Tetragonal Ti2MoNbC4 from first principles

Ti2MoNbC4 was derived from Ti2TaNbC4 (P4mm; itself made from TaC by substitution) by replacing Ta by Mo.

Structure relaxed by r2SCAN in our DFT code. Relaxed separately: the hybrid HSE06 (our DFT code) and PBEsol (our DFT code).

Computing times, on virtual CPUs of a shared AMD EPYC server
Method | k-points | One run
r2SCAN (our DFT code) | 13×13×5 | 53 s on 1 CPU
PBEsol (our DFT code) | 13×13×5 | 30 s on 1 CPU
r2SCAN+SOC (our DFT code) | 13×13×5 | 1.9 min on 1 CPU
OFR2 (VASP) | 13×13×5 | not given
HSE06 (our DFT code) | 11×11×4 | 63 s on 4 CPUs
HISS (our DFT code) | 11×11×4 | 85 s on 4 CPUs
PBEsol+DMFT (w2dynamics) | 16×16×6 | not given
One run is the wall time to compute the 8-atom cell from scratch, at fixed geometry with those k-points, plus any analysis of its bands, orbitals and charges, which differs between methods. DMFT's k-points and times are for primitive cells, which can have fewer atoms, and one run covers its bands and all the iterations of its loop.

A machine-learned potential finds that this structure, once disturbed, distorts and gains at least 7 meV per atom. The formation energy's elemental references include diamond-cubic C. HSE06 tends to make a metal's bands too wide and its moments too large, so a GGA is often nearer to measurement. The density of states is a broadened average over interpolated bands, and can be 20% or more from the value at the Fermi level itself.

data_Ti2MoNbC4
_symmetry_space_group_name_H-M 'P4mm'
_symmetry_Int_Tables_number 99
_cell_length_a 3.098
_cell_length_b 3.098
_cell_length_c 8.732
_cell_angle_alpha 90
_cell_angle_beta 90
_cell_angle_gamma 90
loop_
_atom_site_label
_atom_site_fract_x
_atom_site_fract_y
_atom_site_fract_z
C1 0 0 0.2477
C2 0.5 0.5 0.497
C3 0 0 0.7549
C4 0.5 0.5 0.0018
Ti1 0 0 0.001
Ti2 0.5 0.5 0.2421
Nb1 0 0 0.4959
Mo1 0.5 0.5 0.7597

Formation energy (eV/atom): r2SCAN gives −0.706, HSE06 gives −0.675, PBEsol gives −0.638
Volume per atom (Å³): r2SCAN gives 10.47, HSE06 gives 10.27, PBEsol gives 10.25
Bulk modulus (GPa): PBEsol gives 303
Density of states at E_F (states/eV per atom): r2SCAN gives 0.35, HSE06 gives 0.26, PBEsol gives 0.36
Shear modulus (GPa): PBEsol gives 205
Debye temperature from elasticity (K): PBEsol gives 836

It has no band gap in r2SCAN, and the states at the Fermi level are mainly Mo d, Ti d and C p. It has none in HSE06 or HISS either. Dynamical mean-field theory (PBEsol+DMFT in w2dynamics; U = 3.2 eV and J = 0.53 eV on Mo d; U = 3 eV and J = 0.48 eV on Nb d; U = 3.7 eV and J = 0.57 eV on Ti d) describes the paramagnet at 600 K. Such results depend on U and J. The paramagnet is a Fermi liquid. It has a mass enhancement of 1.1 and no large unscreened d moment.

At 0 K, PBEsol finds no imaginary vibration at the zone centre, though the machine-learned potential PET-MAD-S 1.6 finds it unstable, with imaginary vibration in a supercell of 32 atoms (down to 148i cm⁻¹).